Relaxed structures: TiRu5

In TiRu5, every Ru atom was replaced by Cu, Rh or Pt. Each began in the structure of TiRu5, and the atoms and the lattice relaxed within its symmetry.

TiRu5 (Cmmm), relaxed in BEEF-vdW (VASP):
{"group": "Cmmm", "cell": {"a": 3.823, "b": 11.837, "c": 3.804}, "sites": [["Ru", "2c", 0, 0.5, 0.5], ["Ru", "4i", 0, 0.3256, 0], ["Ru", "4j", 0, 0.1718, 0.5], ["Ti", "2a", 0, 0, 0]]}

TiRu5 (Cmmm), relaxed in r2SCAN+SOC (our DFT code):
{"group": "Cmmm", "cell": {"a": 3.786, "b": 11.762, "c": 3.77}, "sites": [["Ru", "2c", 0, 0.5, 0.5], ["Ru", "4i", 0, 0.3244, 0], ["Ru", "4j", 0, 0.1729, 0.5], ["Ti", "2a", 0, 0, 0]]}

TiCu5 (Cmmm), relaxed in BEEF-vdW (VASP):
{"group": "Cmmm", "cell": {"a": 3.852, "b": 11.086, "c": 3.684}, "sites": [["Cu", "2c", 0, 0.5, 0.5], ["Cu", "4i", 0, 0.3322, 0], ["Cu", "4j", 0, 0.1694, 0.5], ["Ti", "2a", 0, 0, 0]]}

TiCu5 (Cmmm), relaxed in r2SCAN+SOC (our DFT code):
{"group": "Cmmm", "cell": {"a": 3.776, "b": 10.838, "c": 3.622}, "sites": [["Cu", "2c", 0, 0.5, 0.5], ["Cu", "4i", 0, 0.3314, 0], ["Cu", "4j", 0, 0.1703, 0.5], ["Ti", "2a", 0, 0, 0]]}

TiCu5 (Cmmm), relaxed in HSE06 (our DFT code):
{"group": "Cmmm", "cell": {"a": 3.807, "b": 11.113, "c": 3.62}, "sites": [["Cu", "2c", 0, 0.5, 0.5], ["Cu", "4i", 0, 0.3327, 0], ["Cu", "4j", 0, 0.17, 0.5], ["Ti", "2a", 0, 0, 0]]}

TiRh5 (Cmmm), relaxed in BEEF-vdW (VASP):
{"group": "Cmmm", "cell": {"a": 3.85, "b": 11.638, "c": 3.862}, "sites": [["Rh", "2c", 0, 0.5, 0.5], ["Rh", "4i", 0, 0.3364, 0], ["Rh", "4j", 0, 0.1668, 0.5], ["Ti", "2a", 0, 0, 0]]}

TiPt5 (Cmmm), relaxed in BEEF-vdW (VASP):
{"group": "Cmmm", "cell": {"a": 3.928, "b": 11.938, "c": 4.017}, "sites": [["Pt", "2c", 0, 0.5, 0.5], ["Pt", "4i", 0, 0.3416, 0], ["Pt", "4j", 0, 0.1644, 0.5], ["Ti", "2a", 0, 0, 0]]}

TiPt5 (Cmmm), held on the lattice of TiRu5, relaxed in r2SCAN (our DFT code):
{"group": "Cmmm", "cell": {"a": 3.785, "b": 11.766, "c": 3.768}, "sites": [["Pt", "2c", 0, 0.5, 0.5], ["Pt", "4i", 0, 0.3403, 0], ["Pt", "4j", 0, 0.165, 0.5], ["Ti", "2a", 0, 0, 0]]}

TiPt5 (Cmmm), held on the lattice of TiRu5, relaxed in PBEsol (our DFT code):
{"group": "Cmmm", "cell": {"a": 3.771, "b": 11.656, "c": 3.756}, "sites": [["Pt", "2c", 0, 0.5, 0.5], ["Pt", "4i", 0, 0.3399, 0], ["Pt", "4j", 0, 0.165, 0.5], ["Ti", "2a", 0, 0, 0]]}

TiPt5 (Cmmm), held on the lattice of TiRu5, relaxed in BEEF-vdW (VASP):
{"group": "Cmmm", "cell": {"a": 3.823, "b": 11.837, "c": 3.804}, "sites": [["Pt", "2c", 0, 0.5, 0.5], ["Pt", "4i", 0, 0.3401, 0], ["Pt", "4j", 0, 0.1646, 0.5], ["Ti", "2a", 0, 0, 0]]}

TiPt5 (Cmmm), held on the lattice of TiRu5, relaxed in r2SCAN+SOC (our DFT code):
{"group": "Cmmm", "cell": {"a": 3.786, "b": 11.762, "c": 3.77}, "sites": [["Pt", "2c", 0, 0.5, 0.5], ["Pt", "4i", 0, 0.3401, 0], ["Pt", "4j", 0, 0.165, 0.5], ["Ti", "2a", 0, 0, 0]]}

TiPt5 (Cmmm), held on the lattice of TiRu5, relaxed in HSE06 (our DFT code):
{"group": "Cmmm", "cell": {"a": 3.763, "b": 11.758, "c": 3.741}, "sites": [["Pt", "2c", 0, 0.5, 0.5], ["Pt", "4i", 0, 0.3401, 0], ["Pt", "4j", 0, 0.1647, 0.5], ["Ti", "2a", 0, 0, 0]]}
